Relaxed structures: NaSb

One point defect at a time was put into NaSb: Sb vacancy (site 2 of 2); Na-on-Sb antisite (site 2 of 2); O interstitial. The perfect cell has 32 atoms. Its lattice was held, and the atoms relaxed.

A neutral Sb vacancy (site 2 of 2) in NaSb (P21/c), 32-atom cell, relaxed in r2SCAN:
31
Lattice="-6.7906 6.3357 0.0002 -6.7906 -6.3357 0.0002 1.0773 0 11.0924" pbc="T T T"
Na -5.492 2.075 0.432
Na -5.334 -4.165 0.718
Sb -5.554 5.25 1.191
Sb -5.204 -1.039 1.31
Na -2.544 0.7 1.807
Na -9.27 0.494 1.973
Sb -10.118 -2.581 2.23
Sb -6.368 0.596 3.293
Sb -6.455 -5.779 3.359
Na -7.11 -2.573 3.575
Na -7.077 3.718 3.733
Sb -4.184 -4.187 4.045
Sb -4.248 2.164 4.43
Na -4.26 -1.129 4.992
Na -10.989 -0.963 5.092
Na -8.397 1.074 6.009
Na -1.598 1.038 6.055
Sb -8.23 -2.102 6.696
Sb -8.349 4.21 6.769
Na -5.313 -3.874 7.2
Na -5.405 2.568 7.486
Sb -6.103 -0.572 7.807
Sb -6.13 5.72 7.767
Sb -2.433 2.602 8.836
Sb -9.336 2.56 8.928
Na -9.987 -0.639 9.25
Na -3.21 -0.579 9.233
Sb -0.257 1.083 9.882
Sb -7.132 1.061 9.956
Na -7.086 4.264 10.546
Na -6.857 -2.095 10.648

A neutral Sb vacancy (site 2 of 2) in NaSb (P21/c), 32-atom cell, relaxed in PBEsol:
31
Lattice="-6.715 6.3282 0.0163 -6.715 -6.3282 0.0163 1.0391 0 10.9622" pbc="T T T"
Na -5.445 2.057 0.446
Na -5.271 -4.169 0.721
Sb -5.538 5.26 1.177
Sb -5.118 -1.065 1.34
Na -2.503 0.689 1.815
Na -9.171 0.473 1.935
Sb -10.025 -2.592 2.196
Sb -6.313 0.589 3.29
Sb -6.384 -5.776 3.375
Na -7.068 -2.586 3.551
Na -7.063 3.699 3.684
Sb -4.109 -4.15 3.961
Sb -4.202 2.181 4.408
Na -4.203 -1.123 4.924
Na -10.861 -0.963 5.047
Na -1.622 1.033 6.01
Na -8.327 1.08 5.961
Sb -8.171 -2.117 6.618
Sb -8.302 4.205 6.704
Na -5.263 -3.865 7.079
Na -5.353 2.595 7.43
Sb -6.041 -0.556 7.686
Sb -6.074 5.722 7.677
Sb -2.401 2.617 8.781
Sb -9.274 2.56 8.861
Na -3.202 -0.554 9.143
Na -9.894 -0.632 9.176
Sb -7.054 1.05 9.849
Sb -0.227 1.066 9.8
Na -6.753 -2.088 10.534
Na -7.093 4.249 10.501

A neutral Na-on-Sb antisite (site 2 of 2) in NaSb (P21/c), 32-atom cell, relaxed in r2SCAN:
32
Lattice="-6.7906 6.3357 0.0002 -6.7906 -6.3357 0.0002 1.0773 0 11.0924" pbc="T T T"
Na -5.535 2.088 0.486
Na -5.737 -4.23 0.561
Sb -5.395 -0.939 1.116
Sb -5.555 5.232 1.213
Na -2.602 0.732 1.734
Na -3.097 -2.766 1.807
Na -9.238 0.337 2.104
Sb -10.126 -2.617 2.24
Sb -6.435 -5.754 3.352
Sb -6.362 0.585 3.351
Na -6.99 -2.569 3.541
Na -6.884 3.737 3.911
Sb -10.903 2.043 4.279
Sb -4.196 2.098 4.442
Na -4.328 -1.14 5.143
Na -10.891 -0.989 5.114
Na -1.557 1.059 6.028
Na -8.38 1.078 6.073
Sb -8.222 -2.074 6.699
Sb -8.381 4.206 6.837
Na -5.303 -3.793 7.331
Na -5.412 2.537 7.435
Sb -6.127 5.772 7.678
Sb -6.15 -0.523 7.877
Sb -2.478 2.635 8.805
Sb -9.326 2.635 9.085
Na -9.986 -0.58 9.237
Na -3.236 -0.52 9.247
Sb -0.31 1.087 9.819
Sb -7.134 1.092 10.074
Na -6.789 4.277 10.26
Na -6.998 -2.064 10.609

A neutral Na-on-Sb antisite (site 2 of 2) in NaSb (P21/c), 32-atom cell, relaxed in PBEsol:
32
Lattice="-6.715 6.3282 0.0163 -6.715 -6.3282 0.0163 1.0391 0 10.9622" pbc="T T T"
Na -5.466 2.087 0.509
Na -5.668 -4.215 0.626
Sb -5.363 -0.94 1.128
Sb -5.515 5.235 1.207
Na -3.004 -2.764 1.73
Na -2.562 0.693 1.731
Na -9.165 0.327 2.064
Sb -10.013 -2.638 2.218
Sb -6.382 -5.768 3.368
Sb -6.325 0.577 3.359
Na -6.958 -2.582 3.539
Na -6.86 3.716 3.893
Sb -10.779 2.05 4.242
Sb -4.153 2.102 4.417
Na -4.26 -1.15 5.031
Na -10.762 -0.998 5.051
Na -1.588 1.06 5.99
Na -8.327 1.084 6.057
Sb -8.161 -2.081 6.621
Sb -1.628 -2.128 6.768
Na -5.251 -3.752 7.254
Na -5.373 2.562 7.354
Sb -6.072 5.788 7.56
Sb -6.088 -0.499 7.761
Sb -2.47 2.653 8.736
Sb -9.248 2.64 9.049
Na -9.905 -0.557 9.16
Na -3.219 -0.5 9.157
Sb -0.3 1.073 9.717
Sb -7.038 1.067 9.99
Na -6.708 4.26 10.128
Na -6.929 -2.075 10.485

A neutral O interstitial in NaSb (P21/c), 32-atom cell, relaxed in r2SCAN:
33
Lattice="-6.7906 6.3357 0.0002 -6.7906 -6.3357 0.0002 1.0773 0 11.0924" pbc="T T T"
Na -5.638 -4.388 0.238
Na -5.28 2.125 0.502
Sb -11.891 -1.066 1.23
Sb -5.543 -1 1.175
Sb -3.572 -2.935 1.976
Na -2.464 0.364 2.009
Na -9.181 0.456 2
O -1.975 -1.833 2.071
Sb -9.85 -2.694 2.361
Sb -6.19 -5.678 3.273
Sb -6.329 0.605 3.393
Na -7.145 3.832 3.461
Na -6.979 -2.546 3.704
Sb -4.114 -4.148 4.535
Sb -4.136 2.078 4.473
Na -10.978 -1.074 5.142
Na -4.217 -1.014 5.327
Na -1.371 1.039 6.007
Na -8.219 1.047 6.061
Sb -8.181 4.196 6.728
Sb -8.187 -2.102 6.751
Na -5.403 2.548 7.538
Na -5.35 -3.791 7.58
Sb -6.061 -0.599 7.93
Sb -6.062 5.733 7.871
Sb -2.482 2.574 8.805
Sb -9.155 2.625 8.927
Na -9.867 -0.583 9.162
Na -3.11 -0.646 9.243
Sb -0.395 1.024 9.936
Sb -7.02 1.093 10.034
Na -7.133 -2.122 10.67
Na -6.89 4.325 10.987

A neutral O interstitial in NaSb (P21/c), 32-atom cell, relaxed in PBEsol:
33
Lattice="-6.715 6.3282 0.0163 -6.715 -6.3282 0.0163 1.0391 0 10.9622" pbc="T T T"
Na -5.622 -4.389 0.234
Na -5.202 2.115 0.515
Sb -5.521 -0.992 1.145
Sb -11.729 -1.077 1.211
Sb -3.547 -2.949 1.928
O -1.943 -1.842 2.018
Na -2.455 0.347 1.995
Na -9.074 0.441 2.04
Sb -9.714 -2.717 2.366
Sb -6.103 -5.677 3.226
Sb -6.248 0.583 3.398
Na -7.059 3.795 3.435
Na -6.871 -2.557 3.682
Sb -4.049 -4.132 4.512
Sb -4.073 2.085 4.478
Na -10.879 -1.066 5.124
Na -4.166 -1.016 5.283
Na -1.342 1.04 5.917
Na -8.149 1.042 6.012
Sb -8.139 -2.097 6.655
Sb -8.136 4.172 6.665
Na -5.301 -3.763 7.522
Na -5.404 2.556 7.466
Sb -6.023 -0.584 7.846
Sb -6.03 5.744 7.794
Sb -2.524 2.597 8.69
Sb -9.058 2.647 8.913
Na -3.115 -0.628 9.14
Na -9.774 -0.542 9.06
Sb -0.461 1.035 9.831
Sb -6.926 1.075 9.988
Na -7.119 -2.119 10.559
Na -6.807 4.324 10.841
